Relaxed structures: LiAg2Cd

Films of LiAg2Cd with (110) faces were cut to different thicknesses. Each has the bulk's composition, and bare surfaces. The in-plane lattice was held at the bulk's, and all atoms relaxed.

The (110) surface of LiAg2Cd (Fm-3m), 4.7 Å film, relaxed in PBE (GPAW):
8
Lattice="4.667 0 0 0 6.6002 0 0 0 15.3385" pbc="T T F"
Li 2.334 0 6.197
Cd 2.334 3.3 6.227
Ag 0 1.714 6.762
Ag 0 4.887 6.762
Ag 2.334 1.586 8.576
Ag 2.334 5.014 8.576
Cd 0 0 9.112
Li 0 3.3 9.141

The (110) surface of LiAg2Cd (Fm-3m), 7.0 Å film, relaxed in PBE (GPAW):
12
Lattice="4.667 0 0 0 6.6002 0 0 0 17.677" pbc="T T F"
Cd 2.334 3.3 6.413
Li 2.334 0 6.536
Ag 0 1.731 6.629
Ag 0 4.87 6.629
Cd 0 0 8.838
Ag 2.334 1.648 8.838
Li 0 3.3 8.838
Ag 2.334 4.953 8.838
Ag 0 1.731 11.048
Ag 0 4.87 11.048
Li 2.334 0 11.141
Cd 2.334 3.3 11.264

The (110) surface of LiAg2Cd (Fm-3m), 9.4 Å film, relaxed in PBE (GPAW):
16
Lattice="4.667 0 0 0 6.6002 0 0 0 20.0155" pbc="T T F"
Cd 2.334 3.3 6.072
Li 2.334 0 6.495
Ag 0 1.814 6.739
Ag 0 4.786 6.739
Ag 2.334 1.764 8.656
Ag 2.334 4.837 8.656
Cd 0 0 8.895
Li 0 3.3 9.164
Li 2.334 0 10.852
Cd 2.334 3.3 11.12
Ag 0 1.536 11.36
Ag 0 5.064 11.36
Ag 2.334 1.486 13.277
Ag 2.334 5.114 13.277
Li 0 3.3 13.521
Cd 0 0 13.943

The (110) surface of LiAg2Cd (Fm-3m), 11.7 Å film, relaxed in PBE (GPAW):
20
Lattice="4.667 0 0 0 6.6002 0 0 0 22.354" pbc="T T F"
Cd 2.334 3.3 6.369
Li 2.334 0 6.494
Ag 0 1.742 6.651
Ag 0 4.858 6.651
Cd 0 0 8.834
Ag 2.334 1.681 8.819
Ag 2.334 4.919 8.819
Li 0 3.3 8.983
Li 2.334 0 11.177
Ag 0 1.599 11.177
Cd 2.334 3.3 11.177
Ag 0 5.001 11.177
Li 0 3.3 13.371
Cd 0 0 13.52
Ag 2.334 1.681 13.535
Ag 2.334 4.919 13.535
Ag 0 1.742 15.703
Ag 0 4.858 15.703
Li 2.334 0 15.86
Cd 2.334 3.3 15.985
